Relaxed structures: CsReF8

In CsReF8, one Cs atom in 4 was replaced by K or Rb. All runs used one cell of 40 atoms, in which the atoms and the lattice relaxed.

CsReF8 (P4/nmm), relaxed in HSE06:
{"group": "P4/nmm", "origin": 2, "cell": {"a": 7.972, "c": 5.394}, "sites": [["Cs", "2a", 0.25, 0.75, 0], ["F", "8i", 0.0508, 0.25, 0.4207], ["F", "8j", 0.1095, 0.1095, 0.799], ["Re", "2c", 0.25, 0.25, 0.6065]]}

CsReF8 (P4/nmm), relaxed in PBEsol:
{"group": "P4/nmm", "origin": 2, "cell": {"a": 7.854, "c": 5.298}, "sites": [["Cs", "2a", 0.25, 0.75, 0], ["F", "8i", 0.0462, 0.25, 0.4193], ["F", "8j", 0.1063, 0.1063, 0.8075], ["Re", "2c", 0.25, 0.25, 0.6097]]}

CsReF8 (P4/nmm), relaxed in r2SCAN:
{"group": "P4/nmm", "origin": 2, "cell": {"a": 7.87, "c": 5.11}, "sites": [["Cs", "2a", 0.25, 0.75, 0], ["F", "8i", 0.0467, 0.25, 0.4153], ["F", "8j", 0.1067, 0.1067, 0.8165], ["Re", "2c", 0.25, 0.25, 0.6127]]}

CsReF8 (P4/nmm), relaxed in r2SCAN+SOC:
{"group": "P4/nmm", "origin": 2, "cell": {"a": 7.869, "c": 5.108}, "sites": [["Cs", "2a", 0.25, 0.75, 0], ["F", "8i", 0.0467, 0.25, 0.4169], ["F", "8j", 0.1067, 0.1067, 0.8181], ["Re", "2c", 0.25, 0.25, 0.6142]]}

K substituting for Cs in CsReF8 (P4/nmm), 1 in 4, relaxed in HSE06:
{"group": "I-42m", "cell": {"a": 11.111, "c": 10.804}, "sites": [["Cs", "2b", 0, 0, 0.5], ["Cs", "4c", 0, 0.5, 0], ["F", "8i", 0.1399, 0.1399, 0.2881], ["F", "8i", 0.1598, 0.1598, 0.7847], ["F", "16j", 0.0959, 0.2378, 0.0971], ["F", "16j", 0.1189, 0.2608, 0.5944], ["F", "16j", 0.1382, 0.342, 0.283], ["K", "2a", 0, 0, 0], ["Re", "8i", 0.2396, 0.2396, 0.1922]]}

K substituting for Cs in CsReF8 (P4/nmm), 1 in 4, relaxed in PBEsol:
{"group": "I-42m", "cell": {"a": 10.956, "c": 10.617}, "sites": [["Cs", "2b", 0, 0, 0.5], ["Cs", "4c", 0, 0.5, 0], ["F", "8i", 0.1381, 0.1381, 0.2883], ["F", "8i", 0.1569, 0.1569, 0.7871], ["F", "16j", 0.0944, 0.2393, 0.093], ["F", "16j", 0.1142, 0.2592, 0.5917], ["F", "16j", 0.1365, 0.3447, 0.2844], ["K", "2a", 0, 0, 0], ["Re", "8i", 0.2406, 0.2406, 0.1913]]}

K substituting for Cs in CsReF8 (P4/nmm), 1 in 4, relaxed in r2SCAN:
{"group": "I-42m", "cell": {"a": 10.952, "c": 10.244}, "sites": [["Cs", "2b", 0, 0, 0.5], ["Cs", "4c", 0, 0.5, 0], ["F", "8i", 0.1419, 0.1419, 0.2931], ["F", "8i", 0.1536, 0.1536, 0.7906], ["F", "16j", 0.0972, 0.2417, 0.0907], ["F", "16j", 0.1117, 0.2564, 0.5884], ["F", "16j", 0.1398, 0.3484, 0.2875], ["K", "2a", 0, 0, 0], ["Re", "8i", 0.2437, 0.2437, 0.1914]]}

K substituting for Cs in CsReF8 (P4/nmm), 1 in 4, relaxed in r2SCAN+SOC:
{"group": "I-42m", "cell": {"a": 10.952, "c": 10.228}, "sites": [["Cs", "2b", 0, 0, 0.5], ["Cs", "4c", 0, 0.5, 0], ["F", "8i", 0.1423, 0.1423, 0.2933], ["F", "8i", 0.1531, 0.1531, 0.7906], ["F", "16j", 0.0975, 0.242, 0.0907], ["F", "16j", 0.1114, 0.2562, 0.5882], ["F", "16j", 0.1403, 0.3487, 0.2877], ["K", "2a", 0, 0, 0], ["Re", "8i", 0.244, 0.244, 0.1915]]}

Rb substituting for Cs in CsReF8 (P4/nmm), 1 in 4, relaxed in HSE06:
{"group": "I-42m", "cell": {"a": 11.173, "c": 10.758}, "sites": [["Cs", "2b", 0, 0, 0.5], ["Cs", "4c", 0, 0.5, 0], ["F", "8i", 0.1444, 0.1444, 0.2888], ["F", "8i", 0.1555, 0.1555, 0.7878], ["F", "16j", 0.1022, 0.2436, 0.0981], ["F", "16j", 0.1142, 0.2556, 0.5972], ["F", "16j", 0.1435, 0.3454, 0.2865], ["Rb", "2a", 0, 0, 0], ["Re", "8i", 0.2444, 0.2444, 0.1943]]}

Rb substituting for Cs in CsReF8 (P4/nmm), 1 in 4, relaxed in PBEsol:
{"group": "I-42m", "cell": {"a": 11.012, "c": 10.57}, "sites": [["Cs", "2b", 0, 0, 0.5], ["Cs", "4c", 0, 0.5, 0], ["F", "8i", 0.1418, 0.1418, 0.289], ["F", "8i", 0.1534, 0.1534, 0.7901], ["F", "16j", 0.0997, 0.2443, 0.0939], ["F", "16j", 0.1104, 0.2549, 0.5944], ["F", "16j", 0.141, 0.3474, 0.2877], ["Rb", "2a", 0, 0, 0], ["Re", "8i", 0.2446, 0.2446, 0.1934]]}

Rb substituting for Cs in CsReF8 (P4/nmm), 1 in 4, relaxed in r2SCAN:
{"group": "I-42m", "cell": {"a": 11.014, "c": 10.212}, "sites": [["Cs", "2b", 0, 0, 0.5], ["Cs", "4c", 0, 0.5, 0], ["F", "8i", 0.1448, 0.1448, 0.2935], ["F", "8i", 0.1509, 0.1509, 0.7921], ["F", "16j", 0.1014, 0.2455, 0.0914], ["F", "16j", 0.1091, 0.2534, 0.5901], ["F", "16j", 0.1436, 0.3502, 0.2902], ["Rb", "2a", 0, 0, 0], ["Re", "8i", 0.2467, 0.2467, 0.1929]]}

Rb substituting for Cs in CsReF8 (P4/nmm), 1 in 4, relaxed in r2SCAN+SOC:
{"group": "I-42m", "cell": {"a": 11.014, "c": 10.208}, "sites": [["Cs", "2b", 0, 0, 0.5], ["Cs", "4c", 0, 0.5, 0], ["F", "8i", 0.1452, 0.1452, 0.2938], ["F", "8i", 0.1505, 0.1505, 0.7915], ["F", "16j", 0.1013, 0.2455, 0.0916], ["F", "16j", 0.1092, 0.2535, 0.5896], ["F", "16j", 0.144, 0.3506, 0.2901], ["Rb", "2a", 0, 0, 0], ["Re", "8i", 0.2468, 0.2468, 0.1927]]}
